Relaxed structures: ZrTe2

In ZrTe2, a fraction x of the Te atoms was replaced by S. Every composition used one cell of 12 atoms with 8 of these sites, and the atoms and the lattice relaxed.

ZrTe2 (Cmc21), relaxed in r2SCAN+D3(BJ):
{"group": "Cmc2_1", "cell": {"a": 3.988, "b": 6.89, "c": 13.747}, "sites": [["Te", "4a", 0, 0.0002, 0.8709], ["Te", "4a", 0, 0.3335, 0.1287], ["Zr", "4a", 0, 0.3332, 0.5003]]}

ZrTe2 (Cmc21), relaxed in rVV10:
{"group": "Cmc2_1", "cell": {"a": 4.008, "b": 6.951, "c": 13.757}, "sites": [["Te", "4a", 0, 0.1663, 0.1312], ["Te", "4a", 0, 0.4995, 0.3684], ["Zr", "4a", 0, 0.1663, 0.5003]]}

Zr4Te5S3 (Cm), relaxed in r2SCAN+D3(BJ):
{"group": "Cm", "cell": {"a": 27.138, "b": 3.85, "c": 6.656, "beta": 100.48}, "sites": [["S", "2a", 0.0512, 0, 0.9955], ["S", "2a", 0.1957, 0, 0.584], ["S", "2a", 0.452, 0.5, 0.5846], ["Te", "2a", 0.0729, 0.5, 0.511], ["Te", "2a", 0.1756, 0.5, 0.0734], ["Te", "2a", 0.3135, 0, 0.3378], ["Te", "2a", 0.3143, 0.5, 0.8438], ["Te", "2a", 0.433, 0, 0.0773], ["Zr", "2a", 0.0016, 0.5, 0.7898], ["Zr", "2a", 0.0028, 0, 0.2923], ["Zr", "2a", 0.2437, 0, 0.9487], ["Zr", "2a", 0.2438, 0.5, 0.462]]}

Zr4Te5S3 (Cm), relaxed in rVV10:
{"group": "Cm", "cell": {"a": 27.225, "b": 3.866, "c": 6.708, "beta": 100.57}, "sites": [["S", "2a", 0.0486, 0.5, 0.4174], ["S", "2a", 0.3052, 0, 0.4159], ["S", "2a", 0.4481, 0, 0.0043], ["Te", "2a", 0.0682, 0, 0.9243], ["Te", "2a", 0.1847, 0.5, 0.1551], ["Te", "2a", 0.1853, 0, 0.6608], ["Te", "2a", 0.3259, 0.5, 0.9268], ["Te", "2a", 0.4254, 0.5, 0.4872], ["Zr", "2a", 0.2565, 0.5, 0.5379], ["Zr", "2a", 0.2566, 0, 0.051], ["Zr", "2a", 0.4969, 0, 0.7081], ["Zr", "2a", 0.4985, 0.5, 0.2112]]}

Zr4TeS7 (Cm), relaxed in r2SCAN+D3(BJ):
{"group": "Cm", "cell": {"a": 25.278, "b": 3.709, "c": 6.419, "beta": 104.46}, "sites": [["S", "2a", 0.0618, 0, 0.0634], ["S", "2a", 0.0621, 0.5, 0.5623], ["S", "2a", 0.1847, 0.5, 0.3532], ["S", "2a", 0.1863, 0, 0.8497], ["S", "2a", 0.3014, 0, 0.2976], ["S", "2a", 0.4453, 0.5, 0.2823], ["S", "2a", 0.4458, 0, 0.7811], ["Te", "2a", 0.3208, 0.5, 0.8183], ["Zr", "2a", 0.0036, 0.5, 0.1725], ["Zr", "2a", 0.0041, 0, 0.6724], ["Zr", "2a", 0.2414, 0, 0.5672], ["Zr", "2a", 0.2429, 0.5, 0.0802]]}

Zr4TeS7 (Cm), relaxed in rVV10:
{"group": "Cm", "cell": {"a": 25.294, "b": 3.733, "c": 6.472, "beta": 104.67}, "sites": [["S", "2a", 0.0628, 0, 0.064], ["S", "2a", 0.063, 0.5, 0.5632], ["S", "2a", 0.1835, 0.5, 0.3519], ["S", "2a", 0.1855, 0, 0.8489], ["S", "2a", 0.3022, 0, 0.2996], ["S", "2a", 0.4444, 0.5, 0.2807], ["S", "2a", 0.445, 0, 0.7797], ["Te", "2a", 0.3223, 0.5, 0.8207], ["Zr", "2a", 0.0038, 0.5, 0.1724], ["Zr", "2a", 0.0041, 0, 0.6719], ["Zr", "2a", 0.2407, 0, 0.5665], ["Zr", "2a", 0.2428, 0.5, 0.0808]]}

ZrS2 (Cmc21), relaxed in rVV10:
{"group": "Cmc2_1", "cell": {"a": 3.707, "b": 6.417, "c": 11.783}, "sites": [["S", "4a", 0, 0.1667, 0.6236], ["S", "4a", 0, 0.5, 0.3763], ["Zr", "4a", 0, 0.1666, 0]]}
